Relaxed structures: SrInCdSb2

The amount of Sn in SrInCdSb2 was varied, by putting it in place of one Sb atom (next to 1 Cd and 3 In) in cells of 30, 15 and 10 atoms. In each cell the atoms and the lattice relaxed.

SrInCdSb2 (P3m1), relaxed in rVV10 (Quantum ESPRESSO):
{"group": "P3m1", "cell": {"a": 5.042, "c": 7.426}, "sites": [["Cd", "1a", 0, 0, 0.3492], ["In", "1c", "2/3", "1/3", 0.6474], ["Sb", "1a", 0, 0, 0.7526], ["Sb", "1c", "2/3", "1/3", 0.2449], ["Sr", "1b", "1/3", "2/3", 0.006]]}

Sn substituting for Sb (next to 1 Cd and 3 In) in SrInCdSb2 (P3m1), 8.33% Sn, relaxed in r2SCAN (VASP):
{"group": "P31m", "cell": {"a": 8.584, "c": 15.014}, "sites": [["Cd", "1a", 0, 0, 0.1822], ["Cd", "1a", 0, 0, 0.6741], ["Cd", "2b", "1/3", "2/3", 0.1731], ["Cd", "2b", "1/3", "2/3", 0.6765], ["In", "3c", 0, 0.6659, 0.8231], ["In", "3c", 0, 0.676, 0.3211], ["Sb", "1a", 0, 0, 0.8708], ["Sb", "2b", "1/3", "2/3", 0.3707], ["Sb", "2b", "1/3", "2/3", 0.8728], ["Sb", "3c", 0, 0.6656, 0.125], ["Sb", "3c", 0, 0.6662, 0.6277], ["Sn", "1a", 0, 0, 0.3794], ["Sr", "3c", 0, 0.3309, 0.0017], ["Sr", "3c", 0, 0.3347, 0.5037]]}

Sn substituting for Sb (next to 1 Cd and 3 In) in SrInCdSb2 (P3m1), 8.33% Sn, relaxed in PBEsol (VASP):
{"group": "P31m", "cell": {"a": 8.522, "c": 14.643}, "sites": [["Cd", "1a", 0, 0, 0.181], ["Cd", "1a", 0, 0, 0.6716], ["Cd", "2b", "1/3", "2/3", 0.171], ["Cd", "2b", "1/3", "2/3", 0.6746], ["In", "3c", 0, 0.6658, 0.8248], ["In", "3c", 0, 0.6764, 0.3229], ["Sb", "1a", 0, 0, 0.872], ["Sb", "2b", "1/3", "2/3", 0.3718], ["Sb", "2b", "1/3", "2/3", 0.8745], ["Sb", "3c", 0, 0.6662, 0.1233], ["Sb", "3c", 0, 0.6666, 0.626], ["Sn", "1a", 0, 0, 0.383], ["Sr", "3c", 0, 0.3309, 0.002], ["Sr", "3c", 0, 0.3361, 0.5039]]}

Sn substituting for Sb (next to 1 Cd and 3 In) in SrInCdSb2 (P3m1), 16.7% Sn, relaxed in r2SCAN (VASP):
15
Lattice="0 8.515 0 7.3742 4.2575 0 2.4581 -4.2575 -7.6055" pbc="T T T"
Sr 2.449 -1.396 -7.563
Sr 4.941 2.835 -7.563
Sr 7.359 7.076 -7.563
Sb 2.46 1.42 -5.683
Sb 7.374 1.417 -5.683
Sb 4.914 5.678 -5.683
Cd 2.458 4.258 -4.966
Cd 4.916 0 -4.945
Cd 7.374 4.258 -4.805
In 2.382 1.376 -2.733
In 4.992 5.633 -2.733
In 7.374 10.022 -2.733
Sb 2.458 4.258 -1.987
Sb 4.916 8.515 -1.98
Sn 7.374 4.258 -1.829

Sn substituting for Sb (next to 1 Cd and 3 In) in SrInCdSb2 (P3m1), 16.7% Sn, relaxed in PBEsol (VASP):
15
Lattice="0 8.4474 0 7.3157 4.2237 0 2.4386 -4.2237 -7.4351" pbc="T T T"
Sr 2.432 -1.373 -7.393
Sr 4.911 2.804 -7.393
Sr 7.289 7.016 -7.393
Sb 2.436 1.411 -5.581
Sb 7.32 1.408 -5.581
Sb 4.876 5.628 -5.581
Cd 4.877 0 -4.858
Cd 2.439 4.224 -4.885
Cd 7.316 4.224 -4.708
In 2.36 1.362 -2.654
In 4.956 5.586 -2.654
In 7.315 9.946 -2.654
Sb 2.439 4.224 -1.929
Sb 4.877 8.447 -1.92
Sn 7.316 4.224 -1.733

Sn substituting for Sb (next to 1 Cd and 3 In) in SrInCdSb2 (P3m1), 25% Sn, relaxed in r2SCAN (VASP):
10
Lattice="4.8728 0 0 -2.4364 4.22 0 0 0 15.428" pbc="T T T"
Sr 0 2.813 0.056
Sb 2.436 1.407 1.902
Cd 0 0 2.822
In 2.436 1.407 4.961
Sn 0 0 5.772
Sr 0 2.813 7.737
Sb 2.436 1.407 9.69
Cd 0 0 10.429
In 2.436 1.407 12.623
Sb 0 0 13.435

Sn substituting for Sb (next to 1 Cd and 3 In) in SrInCdSb2 (P3m1), 25% Sn, relaxed in PBEsol (VASP):
10
Lattice="4.834 0 0 -2.417 4.1864 0 0 0 15.0996" pbc="T T T"
Sr 0 2.791 0.055
Sb 2.417 1.395 1.843
Cd 0 0 2.748
In 2.417 1.395 4.874
Sn 0 0 5.682
Sr 0 2.791 7.572
Sb 2.417 1.395 9.452
Cd 0 0 10.187
In 2.417 1.395 12.361
Sb 0 0 13.173

Sn substituting for Sb (next to 1 Cd and 3 In) in SrInCdSb2 (P3m1), 25% Sn, relaxed in rVV10 (Quantum ESPRESSO):
10
Lattice="4.93 0 0 -2.465 4.2695 0 0 0 15.3788" pbc="T T T"
Sr 0 2.846 0.06
Sb 2.465 1.423 1.84
Cd 0 0 2.813
In 2.465 1.423 4.95
Sn 0 0 5.813
Sr 0 2.846 7.721
Sb 2.465 1.423 9.593
Cd 0 0 10.392
In 2.465 1.423 12.579
Sb 0 0 13.443
